Relaxed structures: LuTlAsCl

In a sheet of LuTlAsCl, every Tl atom was replaced by Na or In. Each began in the structure of LuTlAsCl, and the atoms and the in-plane lattice relaxed within its symmetry.

A sheet of LuTlAsCl, relaxed in PBEsol:
4
Lattice="3.9733 0 0 -1.9867 3.441 0 0 0 17.9117" pbc="T T F"
Tl 1.987 1.147 6.512
As 0 0 8.371
Lu 0 2.294 9.84
Cl 1.987 1.147 11.399

A sheet of LuNaAsCl, relaxed in PBEsol:
4
Lattice="4.1059 0 0 -2.0529 3.5558 0 0 0 17.6845" pbc="T T F"
Na 2.053 1.185 6.787
As 0 0 8.193
Lu 0 2.371 9.593
Cl 2.053 1.185 11.095

A sheet of LuInAsCl, relaxed in PBEsol:
4
Lattice="3.9167 0 0 -1.9583 3.3919 0 0 0 17.9496" pbc="T T F"
In 1.958 1.131 6.551
As 0 0 8.351
Lu 0 2.261 9.869
Cl 1.958 1.131 11.444
